Relaxed structures: ZrCo2Al

In ZrCo2Al, a fraction x of the Al atoms was replaced by In. Every composition used one cell of 12 atoms with 3 of these sites, and the atoms and the lattice relaxed.

ZrCo2Al (I4/mmm), spin-polarized, relaxed in r2SCAN:
{"group": "I4/mmm", "cell": {"a": 4.275, "c": 6.04}, "sites": [["Al", "2b", 0, 0, 0.5], ["Co", "4d", 0, 0.5, 0.25], ["Zr", "2a", 0, 0, 0]]}

ZrCo2Al (I4/mmm), spin-polarized, relaxed in PBEsol:
{"group": "I4/mmm", "cell": {"a": 4.241, "c": 5.995}, "sites": [["Al", "2b", 0, 0, 0.5], ["Co", "4d", 0, 0.5, 0.25], ["Zr", "2a", 0, 0, 0]]}

ZrCo2Al (I4/mmm), spin-polarized, relaxed in r2SCAN+rVV10:
{"group": "I4/mmm", "cell": {"a": 4.264, "c": 6.024}, "sites": [["Al", "2b", 0, 0, 0.5], ["Co", "4d", 0, 0.5, 0.25], ["Zr", "2a", 0, 0, 0]]}

ZrCo2Al (I4/mmm), spin-polarized, relaxed in HISS (doubtful):
{"group": "I4/mmm", "cell": {"a": 4.416, "c": 6.238}, "sites": [["Al", "2b", 0, 0, 0.5], ["Co", "4d", 0, 0.5, 0.25], ["Zr", "2a", 0, 0, 0]]}

ZrCo2Al (started in I4/mmm), spin-polarized, relaxed in HSE06 (doubtful):
{"group": "Immm", "cell": {"a": 4.401, "b": 4.402, "c": 6.227}, "sites": [["Al", "2c", 0, 0, 0.5], ["Co", "4j", 0, 0.5, 0.2499], ["Zr", "2a", 0, 0, 0]]}

Zr3Co6Al2In (Immm), spin-polarized, relaxed in PBEsol:
{"group": "Immm", "cell": {"a": 4.283, "b": 6.07, "c": 12.851}, "sites": [["Al", "4j", 0, 0.5, 0.3325], ["Co", "4h", 0, 0.2654, 0.5], ["Co", "8l", 0, 0.2429, 0.1715], ["In", "2d", 0, 0.5, 0], ["Zr", "2a", 0, 0, 0], ["Zr", "4i", 0, 0, 0.3337]]}

Zr3Co6Al2In (Immm), spin-polarized, relaxed in r2SCAN+rVV10:
{"group": "Immm", "cell": {"a": 4.309, "b": 6.102, "c": 12.925}, "sites": [["Al", "4j", 0, 0.5, 0.3326], ["Co", "4h", 0, 0.2645, 0.5], ["Co", "8l", 0, 0.2433, 0.1712], ["In", "2d", 0, 0.5, 0], ["Zr", "2a", 0, 0, 0], ["Zr", "4i", 0, 0, 0.3335]]}

Zr3Co6Al2In (Immm), spin-polarized, relaxed in HISS (doubtful):
{"group": "Immm", "cell": {"a": 4.46, "b": 6.309, "c": 13.383}, "sites": [["Al", "4j", 0, 0.5, 0.3318], ["Co", "4h", 0, 0.2608, 0.5], ["Co", "8l", 0, 0.245, 0.1699], ["In", "2d", 0, 0.5, 0], ["Zr", "2a", 0, 0, 0], ["Zr", "4i", 0, 0, 0.3314]]}

Zr3Co6Al2In (Immm), spin-polarized, relaxed in HSE06 (doubtful):
{"group": "Immm", "cell": {"a": 4.448, "b": 6.302, "c": 13.348}, "sites": [["Al", "4j", 0, 0.5, 0.3315], ["Co", "4h", 0, 0.2619, 0.5], ["Co", "8l", 0, 0.2447, 0.1702], ["In", "2d", 0, 0.5, 0], ["Zr", "2a", 0, 0, 0], ["Zr", "4i", 0, 0, 0.3309]]}

Zr3Co6AlIn2 (Immm), spin-polarized, relaxed in PBEsol:
{"group": "Immm", "cell": {"a": 4.326, "b": 6.134, "c": 12.987}, "sites": [["Al", "2c", 0, 0, 0.5], ["Co", "4g", 0, 0.2656, 0], ["Co", "8l", 0, 0.2407, 0.3398], ["In", "4i", 0, 0, 0.166], ["Zr", "2b", 0, 0.5, 0.5], ["Zr", "4j", 0, 0.5, 0.167]]}

Zr3Co6AlIn2 (Immm), spin-polarized, relaxed in HSE06 (doubtful):
{"group": "Immm", "cell": {"a": 4.498, "b": 6.367, "c": 13.495}, "sites": [["Al", "2c", 0, 0, 0.5], ["Co", "4g", 0, 0.2619, 0], ["Co", "8l", 0, 0.2431, 0.338], ["In", "4i", 0, 0, 0.1657], ["Zr", "2b", 0, 0.5, 0.5], ["Zr", "4j", 0, 0.5, 0.1644]]}

ZrCo2In (Immm), spin-polarized, relaxed in r2SCAN:
{"group": "Immm", "cell": {"a": 4.422, "b": 4.423, "c": 6.254}, "sites": [["Co", "4j", 0, 0.5, 0.2499], ["In", "2c", 0, 0, 0.5], ["Zr", "2a", 0, 0, 0]]}

ZrCo2In (started in Immm), spin-polarized, relaxed in PBEsol:
{"group": "I4/mmm", "cell": {"a": 4.376, "c": 6.184}, "sites": [["Co", "4d", 0, 0.5, 0.25], ["In", "2b", 0, 0, 0.5], ["Zr", "2a", 0, 0, 0]]}

ZrCo2In (Immm), spin-polarized, relaxed in r2SCAN+rVV10:
{"group": "Immm", "cell": {"a": 4.405, "b": 4.406, "c": 6.231}, "sites": [["Co", "4j", 0, 0.5, 0.2499], ["In", "2c", 0, 0, 0.5], ["Zr", "2a", 0, 0, 0]]}

ZrCo2In (started in Immm), spin-polarized, relaxed in HISS (doubtful):
{"group": "I4/mmm", "cell": {"a": 4.554, "c": 6.435}, "sites": [["Co", "4d", 0, 0.5, 0.25], ["In", "2b", 0, 0, 0.5], ["Zr", "2a", 0, 0, 0]]}

ZrCo2In (Immm), spin-polarized, relaxed in HSE06 (doubtful):
{"group": "Immm", "cell": {"a": 4.549, "b": 4.551, "c": 6.427}, "sites": [["Co", "4j", 0, 0.5, 0.2499], ["In", "2c", 0, 0, 0.5], ["Zr", "2a", 0, 0, 0]]}
